Crystal record: WTi2VC4 (Pmm2)

This crystal was built from WMo2VC4 (Pmm2; itself made from WMoC2 by substitution) by replacing Mo by Ti.

Our DFT code relaxed the cell in r2SCAN, with our DFT code's soft PAW datasets, plane waves to 500 eV, Gaussian smearing of 0.1 eV. That geometry also served for the hybrid HSE06 (our DFT code). A copy was also relaxed with PBEsol (our DFT code) and the machine-learned potential SevenNet-l3i5.

Computing times, on virtual CPUs of a shared AMD EPYC server
Method | k-points | One run
r2SCAN (our DFT code) | 13×7×8 | 98 s on 1 CPU
PBEsol (our DFT code) | 13×7×8 | 73 s on 1 CPU
r2SCAN-L (VASP) | 13×7×8 | not given
LAK (VASP) | 13×7×8 | not given
HSE06 (our DFT code) | 11×6×7 | 1.7 min on 4 CPUs
HSE12s (our DFT code) | 11×6×7 | 2.1 min on 4 CPUs
SevenNet-l3i5 | n/a | under 1 s on 1 CPU
One run is the wall time to compute the 8-atom cell from scratch, at fixed geometry with those k-points, plus any analysis of its bands, orbitals and charges, which differs between methods.

The formation energy's elemental references include diamond-cubic C. HSE06 tends to make a metal's bands too wide and its moments too large, so a GGA is often nearer to measurement. The density of states is a broadened average over interpolated bands, and can be 20% or more from the value at the Fermi level itself.

The crystal is orthorhombic (Pmm2). Its primitive cell in POSCAR format:
WTi2VC4
1.0
2.9536 0 0
0 5.4405 0
0 0 5.135
C V Ti W
4 1 2 1
Direct
0 0.7567 0.0126
0.5 0.7519 0.4867
0 0.2433 0.0126
0.5 0.2481 0.4867
0 0 0.3235
0.5 0 0.8328
0.5 0.5 0.8499
0 0.5 0.3286

At 0 K, PBEsol finds it unstable, with imaginary vibration at the zone centre (down to 69i cm⁻¹).

Formation energy (eV/atom): r2SCAN gives −0.205, PBEsol gives −0.160, SevenNet-l3i5 gives −0.320
Volume per atom (Å³): r2SCAN gives 10.31, PBEsol gives 10.10, SevenNet-l3i5 gives 10.05
Bulk modulus (GPa): SevenNet-l3i5 gives 251
Density of states at E_F (states/eV per atom): r2SCAN gives 0.77, HSE06 gives 0.51, PBEsol gives 0.93
Highest phonon at Γ (cm⁻¹): PBEsol gives 720, SevenNet-l3i5 gives 654

It has no band gap in r2SCAN, and the states at the Fermi level are mainly Ti d and V d. It has none in HSE06 or HSE12s either.